Relaxed structures: Mg2TiSn

In Mg2TiSn, every Sn atom was replaced by Al, Ga or Cd. Each began in the structure of Mg2TiSn, and the atoms and the lattice relaxed within its symmetry.

Mg2TiSn (P4/mmm), relaxed in vdW-DF3-opt2 (Quantum ESPRESSO):
{"group": "P4/mmm", "cell": {"a": 4.217, "c": 4.408}, "sites": [["Mg", "2e", 0, 0.5, 0.5], ["Sn", "1c", 0.5, 0.5, 0], ["Ti", "1a", 0, 0, 0]]}

Mg2TiSn (P4/mmm), relaxed in AM05 (VASP):
{"group": "P4/mmm", "cell": {"a": 4.206, "c": 4.411}, "sites": [["Mg", "2e", 0, 0.5, 0.5], ["Sn", "1c", 0.5, 0.5, 0], ["Ti", "1a", 0, 0, 0]]}

Mg2TiSn (P4/mmm), relaxed in rSCAN (VASP):
{"group": "P4/mmm", "cell": {"a": 4.225, "c": 4.413}, "sites": [["Mg", "2e", 0, 0.5, 0.5], ["Sn", "1c", 0.5, 0.5, 0], ["Ti", "1a", 0, 0, 0]]}

Mg2TiSn (P4/mmm), relaxed in LDA (CP2K):
{"group": "P4/mmm", "cell": {"a": 4.164, "c": 4.377}, "sites": [["Mg", "2e", 0, 0.5, 0.5], ["Sn", "1c", 0.5, 0.5, 0], ["Ti", "1a", 0, 0, 0]]}

Mg2TiAl (P4/mmm), relaxed in AM05 (VASP):
{"group": "P4/mmm", "cell": {"a": 4.075, "c": 4.373}, "sites": [["Al", "1c", 0.5, 0.5, 0], ["Mg", "2e", 0, 0.5, 0.5], ["Ti", "1a", 0, 0, 0]]}

Mg2TiAl (P4/mmm), relaxed in rSCAN (VASP):
{"group": "P4/mmm", "cell": {"a": 4.083, "c": 4.377}, "sites": [["Al", "1c", 0.5, 0.5, 0], ["Mg", "2e", 0, 0.5, 0.5], ["Ti", "1a", 0, 0, 0]]}

Mg2TiAl (P4/mmm), relaxed in HSE06 (our DFT code):
{"group": "P4/mmm", "cell": {"a": 4.071, "c": 4.409}, "sites": [["Al", "1c", 0.5, 0.5, 0], ["Mg", "2e", 0, 0.5, 0.5], ["Ti", "1a", 0, 0, 0]]}

Mg2TiAl (P4/mmm), relaxed in LDA (CP2K):
{"group": "P4/mmm", "cell": {"a": 4.042, "c": 4.335}, "sites": [["Al", "1c", 0.5, 0.5, 0], ["Mg", "2e", 0, 0.5, 0.5], ["Ti", "1a", 0, 0, 0]]}

Mg2TiGa (P4/mmm), relaxed in vdW-DF3-opt2 (Quantum ESPRESSO):
{"group": "P4/mmm", "cell": {"a": 4.048, "c": 4.314}, "sites": [["Ga", "1c", 0.5, 0.5, 0], ["Mg", "2e", 0, 0.5, 0.5], ["Ti", "1a", 0, 0, 0]]}

Mg2TiGa (P4/mmm), relaxed in AM05 (VASP):
{"group": "P4/mmm", "cell": {"a": 4.038, "c": 4.315}, "sites": [["Ga", "1c", 0.5, 0.5, 0], ["Mg", "2e", 0, 0.5, 0.5], ["Ti", "1a", 0, 0, 0]]}

Mg2TiGa (P4/mmm), relaxed in rSCAN (VASP):
{"group": "P4/mmm", "cell": {"a": 4.048, "c": 4.315}, "sites": [["Ga", "1c", 0.5, 0.5, 0], ["Mg", "2e", 0, 0.5, 0.5], ["Ti", "1a", 0, 0, 0]]}

Mg2TiGa (P4/mmm), relaxed in LDA (CP2K):
{"group": "P4/mmm", "cell": {"a": 4.008, "c": 4.284}, "sites": [["Ga", "1c", 0.5, 0.5, 0], ["Mg", "2e", 0, 0.5, 0.5], ["Ti", "1a", 0, 0, 0]]}

Mg2TiCd (P4/mmm), spin-polarized, not the ground state, relaxed in r2SCAN (our DFT code):
{"group": "P4/mmm", "cell": {"a": 4.325, "c": 4.295}, "sites": [["Cd", "1c", 0.5, 0.5, 0], ["Mg", "2e", 0, 0.5, 0.5], ["Ti", "1a", 0, 0, 0]]}

Mg2TiCd (P4/mmm), spin-polarized, not the ground state, relaxed in PBEsol (our DFT code):
{"group": "P4/mmm", "cell": {"a": 4.222, "c": 4.321}, "sites": [["Cd", "1c", 0.5, 0.5, 0], ["Mg", "2e", 0, 0.5, 0.5], ["Ti", "1a", 0, 0, 0]]}

Mg2TiCd (P4/mmm), spin-polarized, not the ground state, relaxed in AM05 (VASP) (doubtful):
{"group": "P4/mmm", "cell": {"a": 4.21, "c": 4.365}, "sites": [["Cd", "1c", 0.5, 0.5, 0], ["Mg", "2e", 0, 0.5, 0.5], ["Ti", "1a", 0, 0, 0]]}

Mg2TiCd (P4/mmm), spin-polarized, not the ground state, relaxed in rSCAN (VASP):
{"group": "P4/mmm", "cell": {"a": 4.323, "c": 4.289}, "sites": [["Cd", "1c", 0.5, 0.5, 0], ["Mg", "2e", 0, 0.5, 0.5], ["Ti", "1a", 0, 0, 0]]}

Mg2TiCd (P4/mmm), spin-polarized, not the ground state, relaxed in HSE06 (our DFT code):
{"group": "P4/mmm", "cell": {"a": 4.359, "c": 4.297}, "sites": [["Cd", "1c", 0.5, 0.5, 0], ["Mg", "2e", 0, 0.5, 0.5], ["Ti", "1a", 0, 0, 0]]}

Mg2TiCd (P4/mmm), spin-polarized, not the ground state, relaxed in LDA (CP2K) (doubtful):
{"group": "P4/mmm", "cell": {"a": 4.165, "c": 4.346}, "sites": [["Cd", "1c", 0.5, 0.5, 0], ["Mg", "2e", 0, 0.5, 0.5], ["Ti", "1a", 0, 0, 0]]}

Mg2TiAl (P4/mmm), held on the lattice of Mg2TiSn, relaxed in r2SCAN (our DFT code):
{"group": "P4/mmm", "cell": {"a": 4.23, "c": 4.412}, "sites": [["Al", "1c", 0.5, 0.5, 0], ["Mg", "2e", 0, 0.5, 0.5], ["Ti", "1a", 0, 0, 0]]}

Mg2TiAl (P4/mmm), held on the lattice of Mg2TiSn, relaxed in PBEsol (our DFT code):
{"group": "P4/mmm", "cell": {"a": 4.199, "c": 4.399}, "sites": [["Al", "1c", 0.5, 0.5, 0], ["Mg", "2e", 0, 0.5, 0.5], ["Ti", "1a", 0, 0, 0]]}

Mg2TiAl (P4/mmm), held on the lattice of Mg2TiSn, relaxed in AM05 (VASP):
{"group": "P4/mmm", "cell": {"a": 4.206, "c": 4.411}, "sites": [["Al", "1c", 0.5, 0.5, 0], ["Mg", "2e", 0, 0.5, 0.5], ["Ti", "1a", 0, 0, 0]]}

Mg2TiAl (P4/mmm), held on the lattice of Mg2TiSn, relaxed in rSCAN (VASP):
{"group": "P4/mmm", "cell": {"a": 4.225, "c": 4.413}, "sites": [["Al", "1c", 0.5, 0.5, 0], ["Mg", "2e", 0, 0.5, 0.5], ["Ti", "1a", 0, 0, 0]]}

Mg2TiAl (P4/mmm), held on the lattice of Mg2TiSn, relaxed in HSE06 (our DFT code):
{"group": "P4/mmm", "cell": {"a": 4.213, "c": 4.423}, "sites": [["Al", "1c", 0.5, 0.5, 0], ["Mg", "2e", 0, 0.5, 0.5], ["Ti", "1a", 0, 0, 0]]}

Mg2TiAl (P4/mmm), held on the lattice of Mg2TiSn, relaxed in LDA (CP2K):
{"group": "P4/mmm", "cell": {"a": 4.164, "c": 4.377}, "sites": [["Al", "1c", 0.5, 0.5, 0], ["Mg", "2e", 0, 0.5, 0.5], ["Ti", "1a", 0, 0, 0]]}
